Relaxed structures: LiZrIrSn

In LiZrIrSn, every Sn atom was replaced by Si, Ge or Pb. Each began in the structure of LiZrIrSn, and the atoms and the lattice relaxed within its symmetry.

LiZrIrSn (F-43m), relaxed in LDA (VASP):
{"group": "F-43m", "cell": {"a": 6.378}, "sites": [["Ir", "4b", 0, 0, 0.5], ["Li", "4a", 0, 0, 0], ["Sn", "4d", 0.25, 0.25, 0.75], ["Zr", "4c", 0.25, 0.25, 0.25]]}

LiZrIrSn (F-43m), relaxed in MS2 (VASP):
{"group": "F-43m", "cell": {"a": 6.424}, "sites": [["Ir", "4b", 0, 0, 0.5], ["Li", "4a", 0, 0, 0], ["Sn", "4d", 0.25, 0.25, 0.75], ["Zr", "4c", 0.25, 0.25, 0.25]]}

LiZrIrSn (F-43m), relaxed in TM (VASP):
{"group": "F-43m", "cell": {"a": 6.423}, "sites": [["Ir", "4b", 0, 0, 0.5], ["Li", "4a", 0, 0, 0], ["Sn", "4d", 0.25, 0.25, 0.75], ["Zr", "4c", 0.25, 0.25, 0.25]]}

LiZrIrSi (F-43m), relaxed in MS2 (VASP):
{"group": "F-43m", "cell": {"a": 6.159}, "sites": [["Ir", "4b", 0, 0, 0.5], ["Li", "4a", 0, 0, 0], ["Si", "4d", 0.25, 0.25, 0.75], ["Zr", "4c", 0.25, 0.25, 0.25]]}

LiZrIrSi (F-43m), relaxed in TM (VASP):
{"group": "F-43m", "cell": {"a": 6.151}, "sites": [["Ir", "4b", 0, 0, 0.5], ["Li", "4a", 0, 0, 0], ["Si", "4d", 0.25, 0.25, 0.75], ["Zr", "4c", 0.25, 0.25, 0.25]]}

LiZrIrGe (F-43m), relaxed in PBEsol (GPAW):
{"group": "F-43m", "cell": {"a": 6.216}, "sites": [["Ge", "4d", 0.25, 0.25, 0.75], ["Ir", "4b", 0, 0, 0.5], ["Li", "4a", 0, 0, 0], ["Zr", "4c", 0.25, 0.25, 0.25]]}

LiZrIrGe (F-43m), relaxed in LDA (VASP):
{"group": "F-43m", "cell": {"a": 6.179}, "sites": [["Ge", "4d", 0.25, 0.25, 0.75], ["Ir", "4b", 0, 0, 0.5], ["Li", "4a", 0, 0, 0], ["Zr", "4c", 0.25, 0.25, 0.25]]}

LiZrIrGe (F-43m), relaxed in MS2 (VASP):
{"group": "F-43m", "cell": {"a": 6.223}, "sites": [["Ge", "4d", 0.25, 0.25, 0.75], ["Ir", "4b", 0, 0, 0.5], ["Li", "4a", 0, 0, 0], ["Zr", "4c", 0.25, 0.25, 0.25]]}

LiZrIrGe (F-43m), relaxed in TM (VASP):
{"group": "F-43m", "cell": {"a": 6.218}, "sites": [["Ge", "4d", 0.25, 0.25, 0.75], ["Ir", "4b", 0, 0, 0.5], ["Li", "4a", 0, 0, 0], ["Zr", "4c", 0.25, 0.25, 0.25]]}

LiZrIrPb (F-43m), relaxed in PBEsol (GPAW):
{"group": "F-43m", "cell": {"a": 6.499}, "sites": [["Ir", "4b", 0, 0, 0.5], ["Li", "4a", 0, 0, 0], ["Pb", "4d", 0.25, 0.25, 0.75], ["Zr", "4c", 0.25, 0.25, 0.25]]}

LiZrIrPb (F-43m), relaxed in LDA (VASP):
{"group": "F-43m", "cell": {"a": 6.463}, "sites": [["Ir", "4b", 0, 0, 0.5], ["Li", "4a", 0, 0, 0], ["Pb", "4d", 0.25, 0.25, 0.75], ["Zr", "4c", 0.25, 0.25, 0.25]]}

LiZrIrPb (F-43m), relaxed in MS2 (VASP):
{"group": "F-43m", "cell": {"a": 6.506}, "sites": [["Ir", "4b", 0, 0, 0.5], ["Li", "4a", 0, 0, 0], ["Pb", "4d", 0.25, 0.25, 0.75], ["Zr", "4c", 0.25, 0.25, 0.25]]}

LiZrIrPb (F-43m), relaxed in TM (VASP):
{"group": "F-43m", "cell": {"a": 6.512}, "sites": [["Ir", "4b", 0, 0, 0.5], ["Li", "4a", 0, 0, 0], ["Pb", "4d", 0.25, 0.25, 0.75], ["Zr", "4c", 0.25, 0.25, 0.25]]}

LiZrIrPb (F-43m), held on the lattice of LiZrIrSn, relaxed in r2SCAN (VASP):
{"group": "F-43m", "cell": {"a": 6.457}, "sites": [["Ir", "4b", 0, 0, 0.5], ["Li", "4a", 0, 0, 0], ["Pb", "4d", 0.25, 0.25, 0.75], ["Zr", "4c", 0.25, 0.25, 0.25]]}

LiZrIrPb (F-43m), held on the lattice of LiZrIrSn, relaxed in PBEsol (GPAW):
{"group": "F-43m", "cell": {"a": 6.415}, "sites": [["Ir", "4b", 0, 0, 0.5], ["Li", "4a", 0, 0, 0], ["Pb", "4d", 0.25, 0.25, 0.75], ["Zr", "4c", 0.25, 0.25, 0.25]]}

LiZrIrPb (F-43m), held on the lattice of LiZrIrSn, relaxed in LDA (VASP):
{"group": "F-43m", "cell": {"a": 6.378}, "sites": [["Ir", "4b", 0, 0, 0.5], ["Li", "4a", 0, 0, 0], ["Pb", "4d", 0.25, 0.25, 0.75], ["Zr", "4c", 0.25, 0.25, 0.25]]}

LiZrIrPb (F-43m), held on the lattice of LiZrIrSn, relaxed in MS2 (VASP):
{"group": "F-43m", "cell": {"a": 6.424}, "sites": [["Ir", "4b", 0, 0, 0.5], ["Li", "4a", 0, 0, 0], ["Pb", "4d", 0.25, 0.25, 0.75], ["Zr", "4c", 0.25, 0.25, 0.25]]}

LiZrIrPb (F-43m), held on the lattice of LiZrIrSn, relaxed in TM (VASP):
{"group": "F-43m", "cell": {"a": 6.423}, "sites": [["Ir", "4b", 0, 0, 0.5], ["Li", "4a", 0, 0, 0], ["Pb", "4d", 0.25, 0.25, 0.75], ["Zr", "4c", 0.25, 0.25, 0.25]]}
